Trigonal ScBN2 from first principles

ScBN2 was modelled from AlBN2 (R3; itself made from BN by substitution) by replacing Al by Sc.

VASP relaxed the cell in PBE+D3(BJ), with PBE PAW potentials (B, N, Sc_sv), a 520 eV cutoff, Gaussian smearing of 0.1 eV.

Computing times, on virtual CPUs of a shared server
Method | k-points | One run
PBE+D3(BJ) (VASP) | 8×8×8 | 4.7 min on 2 CPUs
One run is the wall time to compute the 12-atom cell from scratch, at fixed geometry with those k-points, plus any analysis of its bands, orbitals and charges, which differs between methods.

A machine-learned potential finds that this structure, once disturbed, distorts and gains at least 185 meV per atom.

The crystal is trigonal (R3). Its primitive cell in POSCAR format:
ScBN2
1.0
-4.9629 0 0
2.4815 -4.298 0
2.4815 1.4327 6.5568
B N Sc
3 6 3
Direct
0.8352 0.9176 0.7529
0.8394 0.4197 0.259
0.4965 0.2483 0.7448
0.7533 0.5832 0.7419
0.1322 0.406 0.2882
0.1587 0.1701 0.7419
0.5619 0.156 0.2882
0.5719 0.9887 0.7419
0.8823 0.7263 0.2882
0.5939 0.797 0.3909
0.0851 0.5425 0.6276
0.0895 0.0448 0.1343

Property | PBE+D3(BJ)
Band gap (eV) | 0.60
Formation energy (eV/atom) | −1.121
Volume per atom (Å³) | 11.66
Harmonic-mean electron mass (m_e) | 0.417
Harmonic-mean hole mass (m_e) | 1.74

In PBE+D3(BJ) the gap is direct; the valence edge is mainly N p; the conduction edge is mainly B p and Sc d.